Relaxed structures: HfPdSn

One point defect at a time was put into HfPdSn: Pd vacancy; Sn-on-Hf antisite; H interstitial. The perfect cell has 36 atoms. Its lattice was held, and the atoms relaxed.

HfPdSn (P63mc), relaxed in r2SCAN:
{"group": "P6_3mc", "cell": {"a": 4.479, "c": 6.896}, "sites": [["Hf", "2a", 0, 0, 0.4967], ["Pd", "2b", "1/3", "2/3", 0.8466], ["Sn", "2b", "1/3", "2/3", 0.2367]]}

HfPdSn (P63mc), relaxed in PBEsol:
{"group": "P6_3mc", "cell": {"a": 4.463, "c": 6.752}, "sites": [["Hf", "2a", 0, 0, 0.4997], ["Pd", "2b", "1/3", "2/3", 0.8409], ["Sn", "2b", "1/3", "2/3", 0.2394]]}

A neutral Pd vacancy in HfPdSn (P63mc), 36-atom cell, relaxed in r2SCAN:
{"group": "P31m", "cell": {"a": 7.757, "c": 13.793}, "sites": [["Hf", "3c", 0, 0.6592, 0.7509], ["Hf", "3c", 0, 0.6665, 0.2469], ["Hf", "3c", 0, 0.6668, 0.4988], ["Hf", "3c", 0, 0.6708, 0.9967], ["Pd", "1a", 0, 0, 0.4242], ["Pd", "2b", "1/3", "2/3", 0.4237], ["Pd", "2b", "1/3", "2/3", 0.9212], ["Pd", "3c", 0, 0.3309, 0.171], ["Pd", "3c", 0, 0.331, 0.6771], ["Sn", "1a", 0, 0, 0.1073], ["Sn", "1a", 0, 0, 0.6205], ["Sn", "2b", "1/3", "2/3", 0.116], ["Sn", "2b", "1/3", "2/3", 0.6196], ["Sn", "3c", 0, 0.3128, 0.8737], ["Sn", "3c", 0, 0.333, 0.367]]}

A neutral Pd vacancy in HfPdSn (P63mc), 36-atom cell, relaxed in PBEsol:
{"group": "P31m", "cell": {"a": 7.73, "c": 13.504}, "sites": [["Hf", "3c", 0, 0.6574, 0.7524], ["Hf", "3c", 0, 0.6664, 0.2483], ["Hf", "3c", 0, 0.6665, 0.5001], ["Hf", "3c", 0, 0.6671, 0.9988], ["Pd", "1a", 0, 0, 0.4215], ["Pd", "2b", "1/3", "2/3", 0.4208], ["Pd", "2b", "1/3", "2/3", 0.9172], ["Pd", "3c", 0, 0.3306, 0.6745], ["Pd", "3c", 0, 0.3307, 0.168], ["Sn", "1a", 0, 0, 0.1071], ["Sn", "1a", 0, 0, 0.6217], ["Sn", "2b", "1/3", "2/3", 0.1173], ["Sn", "2b", "1/3", "2/3", 0.6208], ["Sn", "3c", 0, 0.3088, 0.8754], ["Sn", "3c", 0, 0.3329, 0.3681]]}

A neutral Sn-on-Hf antisite in HfPdSn (P63mc), 36-atom cell, relaxed in r2SCAN:
{"group": "P31m", "cell": {"a": 7.757, "c": 13.793}, "sites": [["Hf", "1a", 0, 0, 0.2479], ["Hf", "1a", 0, 0, 0.4997], ["Hf", "1a", 0, 0, 0.7522], ["Hf", "2b", "1/3", "2/3", 0.2483], ["Hf", "2b", "1/3", "2/3", 0.4996], ["Hf", "2b", "1/3", "2/3", 0.7478], ["Hf", "2b", "1/3", "2/3", 0.9991], ["Pd", "3c", 0, 0.3311, 0.92], ["Pd", "3c", 0, 0.3336, 0.4241], ["Pd", "3c", 0, 0.6637, 0.1778], ["Pd", "3c", 0, 0.668, 0.6709], ["Sn", "1a", 0, 0, 0.9948], ["Sn", "3c", 0, 0.3335, 0.1181], ["Sn", "3c", 0, 0.3338, 0.6186], ["Sn", "3c", 0, 0.6584, 0.8654], ["Sn", "3c", 0, 0.6671, 0.3704]]}

A neutral Sn-on-Hf antisite in HfPdSn (P63mc), 36-atom cell, relaxed in PBEsol:
{"group": "P31m", "cell": {"a": 7.73, "c": 13.504}, "sites": [["Hf", "1a", 0, 0, 0.2485], ["Hf", "1a", 0, 0, 0.5012], ["Hf", "1a", 0, 0, 0.755], ["Hf", "2b", "1/3", "2/3", 0.0003], ["Hf", "2b", "1/3", "2/3", 0.2498], ["Hf", "2b", "1/3", "2/3", 0.501], ["Hf", "2b", "1/3", "2/3", 0.7492], ["Pd", "3c", 0, 0.3307, 0.9164], ["Pd", "3c", 0, 0.334, 0.4213], ["Pd", "3c", 0, 0.6649, 0.1749], ["Pd", "3c", 0, 0.6679, 0.6681], ["Sn", "1a", 0, 0, 0.9984], ["Sn", "3c", 0, 0.3337, 0.6203], ["Sn", "3c", 0, 0.3351, 0.1192], ["Sn", "3c", 0, 0.6585, 0.8671], ["Sn", "3c", 0, 0.6675, 0.3716]]}

A neutral H interstitial in HfPdSn (P63mc), 36-atom cell, relaxed in r2SCAN:
37
Lattice="6.7179 -3.8786 0 -6.7179 -3.8786 0 0 0 -13.7926" pbc="T T T"
Hf -6.699 -3.886 -13.773
Hf -2.215 -3.892 -13.773
Hf 2.255 -3.892 -13.773
Pd -2.22 -1.303 -12.773
Pd 2.258 -1.305 -12.773
Pd 0.021 -5.183 -12.624
Sn -4.403 -2.629 -11.978
Sn 4.444 -2.628 -11.977
Sn 0.019 -2.534 -11.977
H 0.033 -5.19 -10.86
Hf 0.02 -7.67 -10.314
Hf -2.138 -3.937 -10.312
Hf 2.174 -3.939 -10.314
Pd -4.394 -2.635 -9.262
Pd 4.434 -2.633 -9.263
Pd 0.018 -2.523 -9.263
Sn 0.019 -5.182 -8.51
Sn -2.22 -1.303 -8.512
Sn 2.258 -1.305 -8.512
Hf -2.224 -3.888 -6.884
Hf 2.262 -3.888 -6.884
Hf 0.019 -0.015 -6.884
Pd 0.019 -5.183 -5.812
Pd -2.22 -1.304 -5.816
Pd 2.259 -1.304 -5.816
Sn -4.459 -2.597 -5.081
Sn 0.019 -2.597 -5.081
Sn 4.498 -2.597 -5.081
Hf -6.698 -3.884 -3.429
Hf -2.215 -3.892 -3.429
Hf 2.254 -3.892 -3.429
Pd -2.212 -6.471 -2.384
Pd -4.467 -2.592 -2.384
Pd 0.02 -2.606 -2.384
Sn 0.02 -5.183 -1.582
Sn -2.22 -1.304 -1.647
Sn 2.259 -1.304 -1.647

A neutral H interstitial in HfPdSn (P63mc), 36-atom cell, relaxed in PBEsol:
37
Lattice="6.6945 -3.8651 0 -6.6945 -3.8651 0 0 0 -13.504" pbc="T T T"
Pd -2.212 -1.299 -12.46
Pd 2.251 -1.3 -12.46
Pd 0.02 -5.165 -12.354
Sn -4.401 -2.613 -11.748
Sn 4.441 -2.612 -11.747
Sn 0.019 -2.54 -11.747
H 0.03 -5.171 -10.619
Hf 0.02 -7.666 -10.115
Hf -2.149 -3.913 -10.114
Hf 2.186 -3.914 -10.115
Pd -4.397 -2.615 -9.033
Pd 4.436 -2.614 -9.034
Pd 0.019 -2.535 -9.034
Sn -2.212 -1.299 -8.353
Sn 2.25 -1.3 -8.353
Sn 0.019 -5.165 -8.334
Hf -2.215 -3.875 -6.752
Hf 2.253 -3.875 -6.752
Hf 0.019 -0.014 -6.752
Pd -2.212 -1.299 -5.658
Pd 2.251 -1.3 -5.658
Pd 0.019 -5.165 -5.643
Sn -4.442 -2.589 -4.993
Sn 0.019 -2.586 -4.993
Sn 4.481 -2.589 -4.993
Hf -6.675 -3.87 -3.374
Hf -2.207 -3.879 -3.374
Hf 2.246 -3.879 -3.374
Pd -2.207 -6.45 -2.299
Pd -4.449 -2.585 -2.299
Pd 0.019 -2.594 -2.299
Sn 0.019 -5.165 -1.581
Sn -2.212 -1.3 -1.63
Sn 2.251 -1.299 -1.63
Hf -2.211 -3.877 -0.007
Hf 2.251 -3.876 -0.007
Hf 0.019 -0.011 -0.007
